Relaxed structures: NbWS4

A uniaxial stress strained NbWS4 along [010]. Positive strain is tensile. Indices refer to the conventional cell of the ordered crystal (Cm). On the hexagonal axes of the simpler crystal in which Nb and W aren't told apart, [010] is of the type <11-20>. The atoms and the rest of the lattice relaxed, so that the only stress is the imposed one.

NbWS4 (Cm), relaxed in optB88-vdW (CP2K):
{"group": "Cm", "cell": {"a": 12.35, "b": 3.282, "c": 5.699, "beta": 98.95}, "sites": [["Nb", "2a", 0.4991, 0.5, 0.9947], ["S", "2a", 0.1256, 0, 0.3817], ["S", "2a", 0.1288, 0.5, 0.8709], ["S", "2a", 0.3691, 0, 0.7832], ["S", "2a", 0.3722, 0.5, 0.2964], ["W", "2a", 0.4991, 0, 0.5043]]}

NbWS4 (Cm), -1.5% uniaxial strain along [010], relaxed in r2SCAN+D3(BJ) (VASP):
{"group": "Cm", "cell": {"a": 12.243, "b": 3.206, "c": 5.672, "beta": 99.25}, "sites": [["Nb", "2a", 0.0009, 0, 0.0051], ["S", "2a", 0.1277, 0, 0.7062], ["S", "2a", 0.1311, 0.5, 0.2174], ["S", "2a", 0.371, 0, 0.1271], ["S", "2a", 0.3744, 0.5, 0.6185], ["W", "2a", 0.0009, 0.5, 0.4943]]}

NbWS4 (Cm), -1.5% uniaxial strain along [010], relaxed in rev-vdW-DF2 (VASP):
{"group": "Cm", "cell": {"a": 12.207, "b": 3.202, "c": 5.664, "beta": 99.27}, "sites": [["Nb", "2a", 0.4991, 0.5, 0.996], ["S", "2a", 0.1276, 0, 0.382], ["S", "2a", 0.1306, 0.5, 0.8736], ["S", "2a", 0.3672, 0, 0.7821], ["S", "2a", 0.3702, 0.5, 0.2927], ["W", "2a", 0.4991, 0, 0.5049]]}

NbWS4 (Cm), -1.5% uniaxial strain along [010], relaxed in optB88-vdW (CP2K):
{"group": "Cm", "cell": {"a": 12.385, "b": 3.232, "c": 5.721, "beta": 99.25}, "sites": [["Nb", "2a", 0.0009, 0, 0.0044], ["S", "2a", 0.128, 0, 0.7055], ["S", "2a", 0.1312, 0.5, 0.2186], ["S", "2a", 0.3708, 0, 0.128], ["S", "2a", 0.3742, 0.5, 0.6173], ["W", "2a", 0.0009, 0.5, 0.4948]]}

NbWS4 (Cm), -3% uniaxial strain along [010], relaxed in r2SCAN+D3(BJ) (VASP):
{"group": "Cm", "cell": {"a": 12.27, "b": 3.157, "c": 5.692, "beta": 99.51}, "sites": [["Nb", "2a", 0.4991, 0.5, 0.9957], ["S", "2a", 0.1259, 0, 0.3823], ["S", "2a", 0.1294, 0.5, 0.8738], ["S", "2a", 0.3685, 0, 0.7809], ["S", "2a", 0.372, 0.5, 0.2921], ["W", "2a", 0.4991, 0, 0.5065]]}

NbWS4 (Cm), -3% uniaxial strain along [010], relaxed in rev-vdW-DF2 (VASP):
{"group": "Cm", "cell": {"a": 12.239, "b": 3.153, "c": 5.682, "beta": 99.51}, "sites": [["Nb", "2a", 0.0009, 0, 0.0032], ["S", "2a", 0.1301, 0, 0.7089], ["S", "2a", 0.1332, 0.5, 0.2195], ["S", "2a", 0.3689, 0, 0.1255], ["S", "2a", 0.3721, 0.5, 0.6173], ["W", "2a", 0.0009, 0.5, 0.4943]]}

NbWS4 (Cm), -3% uniaxial strain along [010], relaxed in optB88-vdW (CP2K):
{"group": "Cm", "cell": {"a": 12.421, "b": 3.183, "c": 5.741, "beta": 99.51}, "sites": [["Nb", "2a", 0.0009, 0, 0.0036], ["S", "2a", 0.1282, 0, 0.7072], ["S", "2a", 0.1316, 0.5, 0.2203], ["S", "2a", 0.3705, 0, 0.127], ["S", "2a", 0.374, 0.5, 0.6165], ["W", "2a", 0.0009, 0.5, 0.494]]}

NbWS4 (Cm), -4.5% uniaxial strain along [010], relaxed in r2SCAN+D3(BJ) (VASP):
{"group": "Cm", "cell": {"a": 12.298, "b": 3.108, "c": 5.71, "beta": 99.7}, "sites": [["Nb", "2a", 0.0009, 0, 0.0035], ["S", "2a", 0.1283, 0, 0.7093], ["S", "2a", 0.132, 0.5, 0.2204], ["S", "2a", 0.3701, 0, 0.1255], ["S", "2a", 0.3738, 0.5, 0.6171], ["W", "2a", 0.0009, 0.5, 0.4928]]}

NbWS4 (Cm), -4.5% uniaxial strain along [010], relaxed in rev-vdW-DF2 (VASP):
{"group": "Cm", "cell": {"a": 12.275, "b": 3.105, "c": 5.699, "beta": 99.71}, "sites": [["Nb", "2a", 0.4991, 0.5, 0.9976], ["S", "2a", 0.1282, 0, 0.3834], ["S", "2a", 0.1315, 0.5, 0.8752], ["S", "2a", 0.3664, 0, 0.7791], ["S", "2a", 0.3697, 0.5, 0.2896], ["W", "2a", 0.4991, 0, 0.5065]]}

NbWS4 (Cm), -4.5% uniaxial strain along [010], relaxed in optB88-vdW (CP2K):
{"group": "Cm", "cell": {"a": 12.457, "b": 3.134, "c": 5.759, "beta": 99.73}, "sites": [["Nb", "2a", 0.499, 0.5, 0.9971], ["S", "2a", 0.1263, 0, 0.3842], ["S", "2a", 0.1299, 0.5, 0.8738], ["S", "2a", 0.368, 0, 0.7781], ["S", "2a", 0.3716, 0.5, 0.2913], ["W", "2a", 0.4991, 0, 0.5068]]}

NbWS4 (Cm), -4.5% uniaxial strain along [010], other dimensions held, relaxed in r2SCAN+D3(BJ) (VASP):
{"group": "Cm", "cell": {"a": 12.216, "b": 3.108, "c": 5.65, "beta": 98.97}, "sites": [["Nb", "2a", 0.001, 0, 0.0039], ["S", "2a", 0.1293, 0, 0.7066], ["S", "2a", 0.1331, 0.5, 0.2172], ["S", "2a", 0.3691, 0, 0.128], ["S", "2a", 0.3728, 0.5, 0.62], ["W", "2a", 0.0009, 0.5, 0.4931]]}

NbWS4 (Cm), -4.5% uniaxial strain along [010], other dimensions held, relaxed in rev-vdW-DF2 (VASP):
{"group": "Cm", "cell": {"a": 12.175, "b": 3.105, "c": 5.644, "beta": 98.99}, "sites": [["Nb", "2a", 0.499, 0.5, 0.9974], ["S", "2a", 0.1294, 0, 0.3805], ["S", "2a", 0.1326, 0.5, 0.8727], ["S", "2a", 0.3652, 0, 0.7824], ["S", "2a", 0.3685, 0.5, 0.2923], ["W", "2a", 0.4991, 0, 0.506]]}

NbWS4 (Cm), -4.5% uniaxial strain along [010], other dimensions held, relaxed in optB88-vdW (CP2K):
{"group": "Cm", "cell": {"a": 12.351, "b": 3.134, "c": 5.699, "beta": 98.95}, "sites": [["Nb", "2a", 0.499, 0.5, 0.9969], ["S", "2a", 0.1275, 0, 0.3811], ["S", "2a", 0.1311, 0.5, 0.8711], ["S", "2a", 0.3668, 0, 0.7817], ["S", "2a", 0.3704, 0.5, 0.2942], ["W", "2a", 0.4991, 0, 0.5064]]}
